Relaxed structures: RbLiHgF6

In RbLiHgF6, every Hg atom was replaced by Zn or Cd. Each began in the structure of RbLiHgF6, and the atoms and the lattice relaxed within its symmetry.

RbLiHgF6 (P312), relaxed in LDA+U (VASP):
{"group": "P312", "cell": {"a": 5.277, "c": 5.932}, "sites": [["F", "6l", 0.0178, 0.3873, 0.6949], ["Hg", "1f", "2/3", "1/3", 0.5], ["Li", "1d", "1/3", "2/3", 0.5], ["Rb", "1a", 0, 0, 0]]}

RbLiHgF6 (P312), relaxed in HISS (our DFT code):
{"group": "P312", "cell": {"a": 5.43, "c": 6.156}, "sites": [["F", "6l", 0.0016, 0.3774, 0.6847], ["Hg", "1f", "2/3", "1/3", 0.5], ["Li", "1d", "1/3", "2/3", 0.5], ["Rb", "1a", 0, 0, 0]]}

RbLiHgF6 (P312), relaxed in WC (SIESTA):
{"group": "P312", "cell": {"a": 5.474, "c": 6.148}, "sites": [["F", "6l", 0.0099, 0.3829, 0.6915], ["Hg", "1f", "2/3", "1/3", 0.5], ["Li", "1d", "1/3", "2/3", 0.5], ["Rb", "1a", 0, 0, 0]]}

RbLiZnF6 (P312), relaxed in PBEsol (our DFT code):
{"group": "P312", "cell": {"a": 5.162, "c": 6.033}, "sites": [["F", "6l", 0.3926, 0.0137, 0.6822], ["Li", "1d", "1/3", "2/3", 0.5], ["Rb", "1a", 0, 0, 0], ["Zn", "1f", "2/3", "1/3", 0.5]]}

RbLiZnF6 (P312), relaxed in LDA+U (VASP):
{"group": "P312", "cell": {"a": 4.911, "c": 5.875}, "sites": [["F", "6l", 0.3964, 0.0097, 0.6875], ["Li", "1d", "1/3", "2/3", 0.5], ["Rb", "1a", 0, 0, 0], ["Zn", "1f", "2/3", "1/3", 0.5]]}

RbLiZnF6 (P312), relaxed in r2SCAN+SOC (our DFT code):
{"group": "P312", "cell": {"a": 5.128, "c": 6.092}, "sites": [["F", "6l", 0.3905, 0.0143, 0.679], ["Li", "1d", "1/3", "2/3", 0.5], ["Rb", "1a", 0, 0, 0], ["Zn", "1f", "2/3", "1/3", 0.5]]}

RbLiZnF6 (P312), relaxed in HSE06 (our DFT code):
{"group": "P312", "cell": {"a": 5.212, "c": 6.091}, "sites": [["F", "6l", 0.3981, 0.0149, 0.6805], ["Li", "1d", "1/3", "2/3", 0.5], ["Rb", "1a", 0, 0, 0], ["Zn", "1f", "2/3", "1/3", 0.5]]}

RbLiZnF6 (P312), relaxed in HISS (our DFT code):
{"group": "P312", "cell": {"a": 5.19, "c": 6.058}, "sites": [["F", "6l", 0.3961, 0.0175, 0.6791], ["Li", "1d", "1/3", "2/3", 0.5], ["Rb", "1a", 0, 0, 0], ["Zn", "1f", "2/3", "1/3", 0.5]]}

RbLiZnF6 (P312), relaxed in WC (SIESTA):
{"group": "P312", "cell": {"a": 5.204, "c": 6.068}, "sites": [["F", "6l", 0.3942, 0.0104, 0.6856], ["Li", "1d", "1/3", "2/3", 0.5], ["Rb", "1a", 0, 0, 0], ["Zn", "1f", "2/3", "1/3", 0.5]]}

RbLiCdF6 (P312), relaxed in PBEsol (our DFT code) (doubtful: two programs disagree under PBEsol):
{"group": "P312", "cell": {"a": 5.36, "c": 6.107}, "sites": [["Cd", "1f", "2/3", "1/3", 0.5], ["F", "6l", 0.0079, 0.3877, 0.6905], ["Li", "1d", "1/3", "2/3", 0.5], ["Rb", "1a", 0, 0, 0]]}

RbLiCdF6 (P312), relaxed in LDA+U (VASP):
{"group": "P312", "cell": {"a": 5.205, "c": 5.924}, "sites": [["Cd", "1f", "2/3", "1/3", 0.5], ["F", "6l", 0.018, 0.3952, 0.6969], ["Li", "1d", "1/3", "2/3", 0.5], ["Rb", "1a", 0, 0, 0]]}

RbLiCdF6 (P312), relaxed in r2SCAN+SOC (our DFT code):
{"group": "P312", "cell": {"a": 5.336, "c": 6.158}, "sites": [["Cd", "1f", "2/3", "1/3", 0.5], ["F", "6l", 0.0091, 0.3872, 0.6885], ["Li", "1d", "1/3", "2/3", 0.5], ["Rb", "1a", 0, 0, 0]]}

RbLiCdF6 (P312), relaxed in HSE06 (our DFT code):
{"group": "P312", "cell": {"a": 5.409, "c": 6.165}, "sites": [["Cd", "1f", "2/3", "1/3", 0.5], ["F", "6l", 0.0049, 0.3888, 0.6879], ["Li", "1d", "1/3", "2/3", 0.5], ["Rb", "1a", 0, 0, 0]]}

RbLiCdF6 (P312), relaxed in HISS (our DFT code):
{"group": "P312", "cell": {"a": 5.382, "c": 6.138}, "sites": [["Cd", "1f", "2/3", "1/3", 0.5], ["F", "6l", 0.0022, 0.3845, 0.6865], ["Li", "1d", "1/3", "2/3", 0.5], ["Rb", "1a", 0, 0, 0]]}

RbLiCdF6 (P312), relaxed in WC (SIESTA):
{"group": "P312", "cell": {"a": 5.406, "c": 6.147}, "sites": [["Cd", "1f", "2/3", "1/3", 0.5], ["F", "6l", 0.0115, 0.3907, 0.6929], ["Li", "1d", "1/3", "2/3", 0.5], ["Rb", "1a", 0, 0, 0]]}

RbLiZnF6 (P312), held on the lattice of RbLiHgF6, relaxed in r2SCAN (our DFT code) (doubtful: two programs disagree under PBEsol):
{"group": "P312", "cell": {"a": 5.392, "c": 6.174}, "sites": [["F", "6l", 0.3978, 0.0251, 0.6735], ["Li", "1d", "1/3", "2/3", 0.5], ["Rb", "1a", 0, 0, 0], ["Zn", "1f", "2/3", "1/3", 0.5]]}

RbLiZnF6 (P312), held on the lattice of RbLiHgF6, relaxed in PBEsol (our DFT code) (doubtful: two programs disagree under PBEsol):
{"group": "P312", "cell": {"a": 5.425, "c": 6.114}, "sites": [["F", "6l", 0.3993, 0.0243, 0.6761], ["Li", "1d", "1/3", "2/3", 0.5], ["Rb", "1a", 0, 0, 0], ["Zn", "1f", "2/3", "1/3", 0.5]]}

RbLiZnF6 (P312), held on the lattice of RbLiHgF6, relaxed in LDA+U (VASP):
{"group": "P312", "cell": {"a": 5.277, "c": 5.932}, "sites": [["F", "6l", 0.4017, 0.0219, 0.677], ["Li", "1d", "1/3", "2/3", 0.5], ["Rb", "1a", 0, 0, 0], ["Zn", "1f", "2/3", "1/3", 0.5]]}

RbLiZnF6 (P312), held on the lattice of RbLiHgF6, relaxed in r2SCAN+SOC (our DFT code):
{"group": "P312", "cell": {"a": 5.391, "c": 6.171}, "sites": [["F", "6l", 0.3978, 0.0251, 0.6736], ["Li", "1d", "1/3", "2/3", 0.5], ["Rb", "1a", 0, 0, 0], ["Zn", "1f", "2/3", "1/3", 0.5]]}

RbLiZnF6 (P312), held on the lattice of RbLiHgF6, relaxed in HSE06 (our DFT code):
{"group": "P312", "cell": {"a": 5.454, "c": 6.183}, "sites": [["F", "6l", 0.404, 0.0243, 0.6751], ["Li", "1d", "1/3", "2/3", 0.5], ["Rb", "1a", 0, 0, 0], ["Zn", "1f", "2/3", "1/3", 0.5]]}

RbLiZnF6 (P312), held on the lattice of RbLiHgF6, relaxed in HISS (our DFT code):
{"group": "P312", "cell": {"a": 5.429, "c": 6.158}, "sites": [["F", "6l", 0.4024, 0.0273, 0.6739], ["Li", "1d", "1/3", "2/3", 0.5], ["Rb", "1a", 0, 0, 0], ["Zn", "1f", "2/3", "1/3", 0.5]]}

RbLiZnF6 (P312), held on the lattice of RbLiHgF6, relaxed in WC (SIESTA):
{"group": "P312", "cell": {"a": 5.474, "c": 6.148}, "sites": [["F", "6l", 0.3991, 0.0206, 0.6785], ["Li", "1d", "1/3", "2/3", 0.5], ["Rb", "1a", 0, 0, 0], ["Zn", "1f", "2/3", "1/3", 0.5]]}
